Relaxed structures: Ga7AlN8

In Ga7AlN8, every Ga atom was replaced by B or In. Each began in the structure of Ga7AlN8, and the atoms and the lattice relaxed within its symmetry.

Ga7AlN8 (P3m1), relaxed in r2SCAN:
{"group": "P3m1", "cell": {"a": 3.173, "c": 20.645}, "sites": [["Al", "1a", 0, 0, 0.8745], ["Ga", "1a", 0, 0, 0.1233], ["Ga", "1a", 0, 0, 0.3747], ["Ga", "1a", 0, 0, 0.6261], ["Ga", "1c", "2/3", "1/3", 0.249], ["Ga", "1c", "2/3", "1/3", 0.5004], ["Ga", "1c", "2/3", "1/3", 0.752], ["Ga", "1c", "2/3", "1/3", 0.9977], ["N", "1a", 0, 0, 0.218], ["N", "1a", 0, 0, 0.4694], ["N", "1a", 0, 0, 0.7208], ["N", "1a", 0, 0, 0.9661], ["N", "1c", "2/3", "1/3", 0.0923], ["N", "1c", "2/3", "1/3", 0.3437], ["N", "1c", "2/3", "1/3", 0.5951], ["N", "1c", "2/3", "1/3", 0.8469]]}

In7AlN8 (P3m1), relaxed in r2SCAN:
{"group": "P3m1", "cell": {"a": 3.49, "c": 22.659}, "sites": [["Al", "1a", 0, 0, 0.8768], ["In", "1a", 0, 0, 0.1189], ["In", "1a", 0, 0, 0.3746], ["In", "1a", 0, 0, 0.6302], ["In", "1c", "2/3", "1/3", 0.2467], ["In", "1c", "2/3", "1/3", 0.5024], ["In", "1c", "2/3", "1/3", 0.7582], ["In", "1c", "2/3", "1/3", 0.9911], ["N", "1a", 0, 0, 0.2144], ["N", "1a", 0, 0, 0.4701], ["N", "1a", 0, 0, 0.7257], ["N", "1a", 0, 0, 0.9591], ["N", "1c", "2/3", "1/3", 0.0866], ["N", "1c", "2/3", "1/3", 0.3422], ["N", "1c", "2/3", "1/3", 0.5979], ["N", "1c", "2/3", "1/3", 0.855]]}

In7AlN8 (P3m1), relaxed in PBEsol:
{"group": "P3m1", "cell": {"a": 3.482, "c": 22.627}, "sites": [["Al", "1a", 0, 0, 0.8765], ["In", "1a", 0, 0, 0.119], ["In", "1a", 0, 0, 0.3747], ["In", "1a", 0, 0, 0.6303], ["In", "1c", "2/3", "1/3", 0.2469], ["In", "1c", "2/3", "1/3", 0.5025], ["In", "1c", "2/3", "1/3", 0.7582], ["In", "1c", "2/3", "1/3", 0.9912], ["N", "1a", 0, 0, 0.2144], ["N", "1a", 0, 0, 0.47], ["N", "1a", 0, 0, 0.7256], ["N", "1a", 0, 0, 0.9592], ["N", "1c", "2/3", "1/3", 0.0866], ["N", "1c", "2/3", "1/3", 0.3422], ["N", "1c", "2/3", "1/3", 0.5978], ["N", "1c", "2/3", "1/3", 0.8549]]}
